Relaxed structures: Sn5GeSi4

One point defect at a time was put into Sn5GeSi4: Si vacancy (next to 3 Ge and 1 Sn); Ge interstitial; Li interstitial. The perfect cell has 30 atoms. Its lattice was held, and the atoms relaxed.

Sn5GeSi4 (Cm), relaxed in PBEsol:
{"group": "Cm", "cell": {"a": 7.302, "b": 4.216, "c": 17.756, "beta": 97.88}, "sites": [["Ge", "2a", 0.497, 0, 0.4911], ["Si", "2a", 0.1063, 0, 0.3189], ["Si", "2a", 0.152, 0.5, 0.9557], ["Si", "2a", 0.3431, 0.5, 0.5292], ["Si", "2a", 0.4512, 0, 0.3537], ["Sn", "2a", 0.0571, 0, 0.1716], ["Sn", "2a", 0.2005, 0.5, 0.102], ["Sn", "2a", 0.2487, 0, 0.7459], ["Sn", "2a", 0.302, 0, 0.9056], ["Sn", "2a", 0.3921, 0.5, 0.6762]]}

A neutral Si vacancy (next to 3 Ge and 1 Sn) in Sn5GeSi4 (Cm), 30-atom cell, relaxed in PBEsol:
29
Lattice="-6.3236 3.651 0 6.3236 3.651 0 -2.1079 -1.217 -17.5882" pbc="T T T"
Si -2.11 1.216 -16.795
Si 2.101 1.213 -16.774
Si -0.001 4.867 -16.795
Sn -0.018 -0.011 -15.854
Sn 2.117 3.647 -15.863
Sn -2.107 3.661 -15.863
Sn -0.516 -0.298 -12.984
Sn 2.62 3.348 -13
Sn -2.114 4.246 -13
Sn -4.213 2.428 -12.121
Sn -0.004 2.439 -12.121
Sn 4.222 2.438 -9.953
Si -4.211 2.435 -9.497
Si 0.003 2.438 -9.497
Ge 2.026 1.17 -8.832
Ge -2.103 1.315 -8.829
Ge 0.088 4.823 -8.829
Si -2.105 1.216 -6.397
Si 2.108 1.217 -6.399
Si 0.001 4.871 -6.397
Si 0.001 0.001 -5.718
Si -2.107 3.652 -5.742
Si 2.109 3.651 -5.742
Sn -0.01 -0.006 -3.087
Sn 2.117 3.646 -3.125
Sn -2.108 3.661 -3.125
Sn -4.199 2.426 -1.805
Sn 4.199 2.424 -1.777
Sn 0.001 2.452 -1.805

A neutral Ge interstitial in Sn5GeSi4 (Cm), 30-atom cell, relaxed in PBEsol:
31
Lattice="-6.3236 3.651 0 6.3236 3.651 0 -2.1079 -1.217 -17.5882" pbc="T T T"
Ge -6.39 1.683 -17.491
Si 1.299 3.381 -17.257
Sn -4.553 3.587 -17.032
Si -0.278 1.77 -16.47
Si -1.572 5.253 -15.646
Sn 2.901 3.445 -15.062
Sn -2.457 2.803 -14.948
Sn 0.954 1.369 -14.06
Sn -6.231 2.221 -13.728
Sn -2.009 -0.405 -11.972
Sn -3.317 3.968 -12.02
Sn -0.821 2.419 -11.94
Sn 1.667 4.531 -11.734
Si -4.374 2.654 -9.587
Si -0.22 2.695 -9.384
Si 4.048 2.727 -9.411
Ge 1.927 1.473 -8.801
Ge -2.337 1.488 -8.67
Ge -0.191 5.161 -8.74
Si -2.359 1.508 -6.268
Si 1.898 1.482 -6.349
Si -0.206 5.143 -6.309
Si -0.238 0.311 -5.727
Si -2.301 3.944 -5.659
Si 1.858 3.89 -5.639
Sn -0.359 0.951 -3.162
Sn 1.353 3.629 -3.028
Sn -1.889 3.804 -3.013
Sn -4.582 2.795 -2.5
Sn 3.928 3.006 -1.8
Sn -0.442 2.502 -0.421

A neutral Li interstitial in Sn5GeSi4 (Cm), 30-atom cell, relaxed in PBEsol:
31
Lattice="-6.3236 3.651 0 6.3236 3.651 0 -2.1079 -1.217 -17.5882" pbc="T T T"
Si -2.139 1.158 -16.786
Si 2.041 1.219 -16.786
Si -0.102 4.809 -16.784
Sn -6.372 3.602 -15.843
Sn -2.193 3.602 -15.841
Sn 2.041 3.633 -15.843
Sn -6.389 3.608 -13.038
Sn -2.183 3.608 -13.036
Sn 2.039 3.616 -13.038
Sn -4.287 2.393 -11.82
Sn -0.069 2.394 -11.833
Sn 4.146 2.394 -11.833
Si -4.284 2.394 -9.239
Si -0.068 2.395 -9.249
Si 4.148 2.395 -9.249
Ge -2.174 1.179 -8.605
Ge 2.041 1.178 -8.605
Ge -0.072 4.827 -8.604
Si -2.175 1.173 -6.191
Si 2.036 1.181 -6.191
Si -0.065 4.83 -6.19
Si -0.068 -0.04 -5.625
Si -2.177 3.611 -5.638
Si 2.04 3.612 -5.625
Sn -6.39 3.612 -3.036
Sn -2.176 3.612 -3.042
Sn 2.041 3.613 -3.036
Sn -4.31 2.379 -1.796
Sn -0.04 2.38 -1.799
Sn 4.149 2.426 -1.799
Li -2.175 3.612 -0.238
